Tetragonal SrCu3O4 from first principles

The starting structure is a calculated one from the Open Quantum Materials Database.

Method
We optimised the atoms and lattice with plane-wave r2SCAN in VASP, keeping the symmetry. For comparison we relaxed it with PBEsol (VASP) and the machine-learned potential MACE-MPA-0.

Computing times, on virtual CPUs of a shared Intel Xeon server
Method | k-points | One run
r2SCAN (VASP) | 7×7×11 | not given
r2SCAN (GPAW) | 7×7×11 | 10 min on 8 CPUs
PBEsol (VASP) | 7×7×11 | not given
MS1 (VASP) | 7×7×11 | not given
MACE-MPA-0 | n/a | under 1 s on 1 CPU
PBEsol+DMFT (w2dynamics) | 12×8×8 | not given
One run is the wall time to compute the 8-atom cell from scratch, at fixed geometry with those k-points, plus any analysis of its bands, orbitals and charges, which differs between methods. DMFT's k-points and times are for primitive cells, which can have fewer atoms, and one run covers its bands and all the iterations of its loop.

r2SCAN tends to overstate a metal's moments. r2SCAN often misses the gap of magnetic compounds like this one. The spins were started parallel, and another order may lie lower.

Structure
The crystal is tetragonal (P4/mmm). Its primitive cell in JSON:
{"lattice_angstrom": [[5.4708, 0.0, 0.0], [0.0, 5.4708, 0.0], [0.0, 0.0, 3.5603]], "species": ["O", "O", "O", "O", "Cu", "Cu", "Cu", "Sr"], "fractional": [[0.2515, 0.2515, 0.5], [0.7485, 0.7485, 0.5], [0.7485, 0.2515, 0.5], [0.2515, 0.7485, 0.5], [0.5, 0.5, 0.5], [0.0, 0.5, 0.5], [0.5, 0.0, 0.5], [0.0, 0.0, 0.0]]}

Properties
Formation energy (eV/atom): r2SCAN gives −1.331
Spin moment per atom (μB): r2SCAN gives 0.15, PBEsol gives 0.08
Volume per atom (Å³): r2SCAN gives 13.32, MACE-MPA-0 gives 13.84
Bulk modulus (GPa): MACE-MPA-0 gives 77

It has no band gap in r2SCAN, and the states at the Fermi level are mainly Cu d and O p. With 10×10×15 k-points in place of 7×7×11, r2SCAN gives a spin moment per atom of 0.11 μB. The hybrid HSE06 in the program VASP has no result, as it failed a test of convergence. Dynamical mean-field theory (PBEsol+DMFT in w2dynamics; U = 9.4 eV and J = 0.98 eV on Cu d; a static U of 8 eV on O p) describes the paramagnet at 600 K. Such results depend on U and J, and a gap is typically 0.6 eV off. The paramagnet is an insulator, whose states are 66% Cu d just below the gap and 78% just above. It has a gap of about 1.3 eV and unscreened d moments of up to 0.8 μB.

Stability
At 0 K, MACE-MPA-0 finds a vibration that is very soft or unstable.